Relaxed structures: La6Co2N

Films of La6Co2N with (110) faces were cut to different thicknesses. Each has the bulk's composition, and bare surfaces. Indices refer to the conventional cell of the ordered crystal (C2/m). The in-plane lattice was held at the bulk's, and all atoms relaxed.

La6Co2N (C2/m), relaxed in r2SCAN:
{"group": "C2/m", "cell": {"a": 15.538, "b": 3.982, "c": 9.027, "beta": 106.42}, "sites": [["Co", "4i", 0.1552, 0.5, 0.3124], ["La", "4i", 0.0208, 0, 0.2715], ["La", "4i", 0.127, 0.5, 0.0432], ["La", "4i", 0.2028, 0.5, 0.6315], ["N", "2a", 0, 0, 0]]}

The (110) surface of La6Co2N (C2/m), 3.7 Å film, relaxed in r2SCAN:
9
Lattice="9.0276 -0.1675 0 -2.0556 7.7529 0 0 0 15.7886" pbc="T T F"
La 4.071 2.679 6.32
La 0.47 0.97 7.134
Co 3.222 0.676 7.738
La 4.203 7.001 7.721
N 6.991 6.538 7.894
Co 3.787 4.815 8.051
La 0.751 6.243 8.068
La 6.54 4.521 8.655
La 2.939 2.812 9.469

The (110) surface of La6Co2N (C2/m), 3.7 Å film, relaxed in PBEsol:
9
Lattice="8.9639 0.0002 0 -1.9035 7.408 0 0 0 15.7886" pbc="T T F"
La 4.002 2.739 6.295
La 0.483 0.998 7.174
Co 3.215 0.684 7.691
La 4.258 6.949 7.849
La 0.899 5.857 7.94
N 7.06 6.403 7.894
Co 3.845 4.714 8.098
La 6.577 4.4 8.615
La 3.059 2.659 9.494

The (110) surface of La6Co2N (C2/m), 7.5 Å film, relaxed in r2SCAN:
18
Lattice="9.0276 -0.1675 0 -2.0556 7.7529 0 0 0 19.5149" pbc="T T F"
La 4.59 2.406 6.861
La 0.234 1.446 6.953
La 4.812 6.346 7.446
La 0.263 6.617 7.696
N 6.955 6.703 7.962
Co 2.423 1.259 8.115
Co 4.67 4.005 9.051
La 7.052 4.22 9.181
La 2.169 3.584 9.412
La 4.859 0.86 10.103
La -0.024 0.224 10.334
Co 2.358 0.439 10.464
Co 4.605 3.185 11.4
N 7.046 5.327 11.553
La 4.71 5.58 11.819
La 0.161 5.851 12.069
La 6.795 2.998 12.562
La 2.438 2.038 12.654

The (110) surface of La6Co2N (C2/m), 7.5 Å film, relaxed in PBEsol:
18
Lattice="8.9639 0.0002 0 -1.9035 7.408 0 0 0 19.5149" pbc="T T F"
La 4.483 2.504 6.907
La 0.276 1.447 7.008
La 4.912 6.278 7.456
La 0.396 6.26 7.718
N 7.063 6.565 8.006
Co 2.442 1.272 8.186
Co 4.626 4.034 9.059
La 7.075 4.146 9.187
La 2.157 3.529 9.533
La 4.903 0.864 9.982
La -0.015 0.247 10.328
Co 2.434 0.359 10.455
Co 4.618 3.121 11.329
N 7.058 5.236 11.509
La 4.761 5.541 11.797
La 0.245 5.523 12.059
La 6.784 2.946 12.507
La 2.578 1.888 12.608

The (110) surface of La6Co2N (C2/m), 11.2 Å film, relaxed in r2SCAN:
27
Lattice="9.0276 -0.1675 0 -2.0556 7.7529 0 0 0 23.2412" pbc="T T F"
La 0.171 1.497 6.761
La 4.791 2.247 6.967
La 4.812 6.331 7.368
La 0.221 6.665 7.515
Co 2.342 1.372 7.811
N 6.934 6.736 7.842
Co 4.805 3.992 8.926
La 2.084 3.553 9.174
La 7.178 4.291 9.153
Co 2.299 0.687 10.149
La -0.031 0.332 10.186
La 4.821 1.277 10.403
La 4.687 5.174 11.488
N 7.009 5.491 11.621
La 0.305 5.976 11.753
La 2.226 2.12 12.838
Co 4.748 2.71 13.092
La 7.078 3.065 13.055
La 6.841 6.691 14.088
La 2.908 7.596 14.067
Co 0.187 7.158 14.315
Co 4.705 2.025 15.43
N 7.085 4.247 15.399
La 4.77 4.485 15.726
La 0.179 4.819 15.873
La 2.256 1.15 16.274
La 6.876 1.9 16.48

The (110) surface of La6Co2N (C2/m), 11.2 Å film, relaxed in PBEsol:
27
Lattice="8.9639 0.0002 0 -1.9035 7.408 0 0 0 23.2412" pbc="T T F"
La 0.278 1.374 6.9
La 4.718 2.327 6.968
La 4.884 6.216 7.579
La 0.455 6.272 7.704
Co 2.502 1.296 8
N 7.082 6.557 7.967
Co 4.759 3.912 8.979
La 7.273 4.204 9.231
La 2.036 3.421 9.394
La -0.022 0.295 10.291
Co 2.36 0.615 10.306
La 4.854 1.315 10.372
La 4.701 5.168 11.427
N 7.06 5.398 11.621
La 0.456 5.628 11.814
La 2.206 2.073 12.869
Co 4.701 2.772 12.935
La 7.082 3.093 12.95
La 3.121 7.375 13.847
La 6.848 6.592 14.01
Co 0.398 6.884 14.263
Co 4.559 2.091 15.242
N 7.038 4.239 15.274
La 4.702 4.523 15.537
La 0.273 4.579 15.662
La 2.342 1.061 16.273
La 6.782 2.014 16.342

The (110) surface of La6Co2N (C2/m), 14.9 Å film, relaxed in r2SCAN:
36
Lattice="9.0276 -0.1675 0 -2.0556 7.7529 0 0 0 26.9675" pbc="T T F"
La 0.132 1.438 6.832
La 4.735 2.258 6.896
La 4.774 6.17 7.498
La 0.206 6.605 7.52
Co 2.366 1.298 7.778
N 6.902 6.682 7.882
La 2.195 3.459 9.319
Co 4.837 3.88 9.266
La 7.136 4.237 9.28
Co 2.326 0.521 10.124
La 4.862 1.029 10.148
La -0.034 0.254 10.201
La 4.668 5.49 11.676
N 7.038 5.605 11.727
La 0.379 6.007 11.833
Co 4.79 2.818 12.475
La 2.204 2.013 12.667
La 7.08 3.125 12.786
La 6.958 6.81 14.181
La 4.862 0.336 14.301
Co 0.22 7.285 14.492
La 4.631 4.095 15.135
N 7 4.331 15.241
La 0.343 4.613 15.291
La 2.204 1.321 16.819
Co 4.74 1.829 16.844
La 7.1 2.096 16.767
La 2.816 6.644 17.649
La 6.902 5.698 17.688
Co 0.173 6.222 17.701
N 7.136 3.253 19.086
Co 4.699 1.052 19.189
La 4.805 3.498 19.447
La 0.237 3.933 19.469
La 2.331 0.092 20.071
La 6.934 0.912 20.135

The (110) surface of La6Co2N (C2/m), 14.9 Å film, relaxed in PBEsol:
36
Lattice="8.9639 0.0002 0 -1.9035 7.408 0 0 0 26.9675" pbc="T T F"
La 0.3 1.409 6.934
La 4.798 2.347 6.984
La 4.924 6.175 7.62
La 0.486 6.299 7.697
Co 2.545 1.315 7.961
N 7.116 6.584 7.976
Co 4.873 3.915 9.157
La 7.305 4.241 9.321
La 2.207 3.437 9.455
La 0.006 0.321 10.278
Co 2.403 0.589 10.271
La 4.929 1.21 10.298
La 4.753 5.364 11.562
N 7.118 5.472 11.699
La 0.546 5.707 11.879
La 2.16 1.991 12.745
Co 4.742 2.791 12.66
La 7.165 3.145 12.891
La 6.955 6.646 14.076
La 4.9 0.391 14.223
Co 0.414 7 14.308
La 4.611 4.084 15.088
N 7.003 4.319 15.268
La 0.403 4.426 15.406
La 2.131 1.173 16.67
Co 4.657 1.794 16.697
La 7.055 2.062 16.69
La 2.95 6.354 17.513
La 6.815 5.549 17.647
Co 0.283 5.876 17.811
Co 4.515 1.068 19.006
N 7.004 3.207 18.991
La 4.671 3.492 19.271
La 0.233 3.615 19.348
La 2.262 0.035 19.984
La 6.76 0.974 20.033
